Relaxed structures: TlCdSb

Films of TlCdSb with (010) faces were cut to different thicknesses. Each has the bulk's composition, and bare surfaces. The in-plane lattice was held at the bulk's, and all atoms relaxed.

TlCdSb (Pnma), relaxed in r2SCAN:
{"group": "Pnma", "cell": {"a": 8.673, "b": 4.933, "c": 8.264}, "sites": [["Cd", "4c", 0.1562, 0.25, 0.9113], ["Sb", "4c", 0.1929, 0.75, 0.099], ["Tl", "4c", 0.0087, 0.25, 0.327]]}

TlCdSb (Pnma), relaxed in r2SCAN+SOC:
{"group": "Pnma", "cell": {"a": 8.463, "b": 4.93, "c": 8.393}, "sites": [["Cd", "4c", 0.1562, 0.25, 0.911], ["Sb", "4c", 0.2018, 0.75, 0.0954], ["Tl", "4c", 0.0078, 0.25, 0.3239]]}

The (010) surface of TlCdSb (Pnma), 4.9 Å film, relaxed in r2SCAN:
12
Lattice="8.2648 0 0 0 8.6722 0 0 0 15.4636" pbc="T T F"
Tl 2.917 0.484 6.292
Sb 5.132 2.736 6.343
Tl 1.215 4.82 6.292
Sb 7.265 7.072 6.343
Cd 7.279 1.15 7.127
Cd 5.118 5.486 7.127
Cd 3.147 3.186 8.337
Cd 0.986 7.522 8.337
Sb 1 1.601 9.121
Sb 3.133 5.937 9.121
Tl 7.05 3.852 9.172
Tl 5.348 8.189 9.172

The (010) surface of TlCdSb (Pnma), 4.9 Å film, relaxed in PBEsol:
12
Lattice="8.3909 0 0 0 8.0782 0 0 0 15.4636" pbc="T T F"
Sb 5.19 2.36 6.344
Sb 7.397 6.399 6.344
Tl 2.844 0.229 6.422
Tl 1.351 4.269 6.422
Cd 7.578 1.111 7.02
Cd 5.008 5.15 7.02
Cd 3.383 2.928 8.444
Cd 0.813 6.967 8.444
Tl 7.04 3.81 9.042
Tl 5.547 7.849 9.042
Sb 0.994 1.679 9.119
Sb 3.201 5.718 9.119

The (010) surface of TlCdSb (Pnma), 4.9 Å film, relaxed in r2SCAN+SOC:
12
Lattice="8.3964 0 0 0 8.4588 0 0 0 15.4636" pbc="T T F"
Tl 2.963 0.433 6.298
Sb 5.213 2.576 6.324
Tl 1.235 4.662 6.298
Sb 7.382 6.805 6.324
Cd 7.411 1.091 7.181
Cd 5.184 5.321 7.181
Cd 3.213 3.138 8.282
Cd 0.986 7.367 8.282
Sb 1.015 1.654 9.139
Sb 3.184 5.883 9.139
Tl 7.162 3.796 9.165
Tl 5.433 8.026 9.165

The (010) surface of TlCdSb (Pnma), 7.4 Å film, relaxed in r2SCAN:
18
Lattice="8.2648 0 0 0 8.6722 0 0 0 17.9271" pbc="T T F"
Sb 4.829 2.868 6.323
Sb 7.568 7.205 6.323
Tl 1.717 4.315 6.646
Tl 2.416 8.651 6.646
Cd 7.081 1.261 6.884
Cd 5.317 5.597 6.884
Sb 0.942 1.842 8.964
Cd 3.794 2.843 8.964
Tl 7.02 4.047 8.964
Sb 3.19 6.178 8.964
Cd 0.338 7.179 8.964
Tl 5.378 8.383 8.964
Cd 7.081 1.261 11.043
Cd 5.317 5.597 11.043
Tl 1.717 4.315 11.281
Tl 2.416 8.651 11.281
Sb 4.829 2.868 11.604
Sb 7.568 7.205 11.604

The (010) surface of TlCdSb (Pnma), 7.4 Å film, relaxed in PBEsol:
18
Lattice="8.3909 0 0 0 8.0782 0 0 0 17.9271" pbc="T T F"
Sb 4.823 2.485 6.328
Sb 7.763 6.524 6.328
Tl 2.469 0.066 6.623
Tl 1.727 4.105 6.623
Cd 7.269 1.175 6.88
Cd 5.318 5.214 6.88
Sb 0.926 1.817 8.964
Cd 3.826 2.666 8.964
Tl 7.043 3.851 8.964
Sb 3.269 5.856 8.964
Cd 0.369 6.705 8.964
Tl 5.543 7.89 8.964
Cd 7.269 1.175 11.047
Cd 5.318 5.214 11.047
Tl 2.469 0.066 11.304
Tl 1.727 4.105 11.304
Sb 4.823 2.485 11.6
Sb 7.763 6.524 11.6

The (010) surface of TlCdSb (Pnma), 7.4 Å film, relaxed in r2SCAN+SOC:
18
Lattice="8.3964 0 0 0 8.4588 0 0 0 17.9271" pbc="T T F"
Sb 4.872 2.718 6.318
Sb 7.723 6.947 6.318
Tl 2.449 0.05 6.652
Tl 1.75 4.279 6.652
Cd 7.206 1.215 6.891
Cd 5.389 5.444 6.891
Sb 0.939 1.871 8.964
Cd 3.861 2.745 8.964
Tl 7.092 3.949 8.964
Sb 3.26 6.1 8.964
Cd 0.337 6.975 8.964
Tl 5.502 8.178 8.964
Cd 7.206 1.215 11.036
Cd 5.389 5.444 11.036
Tl 2.449 0.05 11.275
Tl 1.75 4.279 11.275
Sb 4.872 2.718 11.609
Sb 7.723 6.947 11.609

The (010) surface of TlCdSb (Pnma), 9.9 Å film, relaxed in r2SCAN:
24
Lattice="8.2648 0 0 0 8.6722 0 0 0 20.3907" pbc="T T F"
Sb 4.776 2.775 6.379
Sb 7.621 7.111 6.379
Tl 1.552 4.315 6.608
Tl 2.58 8.652 6.608
Cd 6.999 1.153 6.825
Cd 5.398 5.489 6.825
Sb 0.908 1.717 8.869
Sb 3.224 6.053 8.869
Cd 3.608 2.938 8.988
Cd 0.524 7.274 8.988
Tl 6.884 4.074 9.162
Tl 5.514 8.41 9.162
Tl 2.751 0.262 11.229
Tl 1.381 4.598 11.229
Cd 7.741 1.398 11.402
Cd 4.656 5.734 11.402
Sb 5.04 2.619 11.521
Sb 7.357 6.955 11.521
Cd 2.867 3.183 13.566
Cd 1.265 7.519 13.566
Tl 5.685 0.021 13.783
Tl 6.712 4.357 13.783
Sb 0.644 1.561 14.012
Sb 3.488 5.897 14.012

The (010) surface of TlCdSb (Pnma), 9.9 Å film, relaxed in PBEsol:
24
Lattice="8.3909 0 0 0 8.0782 0 0 0 20.3907" pbc="T T F"
Sb 4.759 2.432 6.345
Sb 7.827 6.471 6.345
Tl 1.637 4.029 6.607
Tl 2.559 8.068 6.607
Cd 7.149 1.083 6.843
Cd 5.438 5.123 6.843
Sb 0.845 1.715 8.885
Sb 3.35 5.754 8.885
Cd 3.668 2.69 8.961
Cd 0.527 6.73 8.961
Tl 6.908 3.913 9.199
Tl 5.679 7.952 9.199
Tl 2.712 0.126 11.192
Tl 1.483 4.165 11.192
Cd 7.864 1.349 11.429
Cd 4.723 5.388 11.429
Sb 5.041 2.324 11.506
Sb 7.545 6.363 11.506
Cd 2.953 2.956 13.548
Cd 1.242 6.995 13.548
Tl 5.832 0.01 13.784
Tl 6.754 4.049 13.784
Sb 0.564 1.607 14.046
Sb 3.632 5.646 14.046

The (010) surface of TlCdSb (Pnma), 9.9 Å film, relaxed in r2SCAN+SOC:
24
Lattice="8.3964 0 0 0 8.4588 0 0 0 20.3907" pbc="T T F"
Sb 4.829 2.622 6.371
Sb 7.766 6.851 6.371
Tl 2.607 0.034 6.601
Tl 1.592 4.264 6.601
Cd 7.128 1.106 6.853
Cd 5.466 5.335 6.853
Sb 0.895 1.746 8.871
Sb 3.304 5.975 8.871
Cd 3.673 2.853 8.976
Cd 0.525 7.083 8.976
Tl 6.965 4.001 9.185
Tl 5.63 8.23 9.185
Tl 2.766 0.229 11.206
Tl 1.432 4.458 11.206
Cd 7.871 1.376 11.415
Cd 4.723 5.605 11.415
Sb 5.093 2.483 11.52
Sb 7.502 6.713 11.52
Cd 2.93 3.124 13.538
Cd 1.268 7.353 13.538
Tl 6.805 4.195 13.789
Tl 5.79 8.425 13.789
Sb 0.631 1.608 14.02
Sb 3.567 5.837 14.02
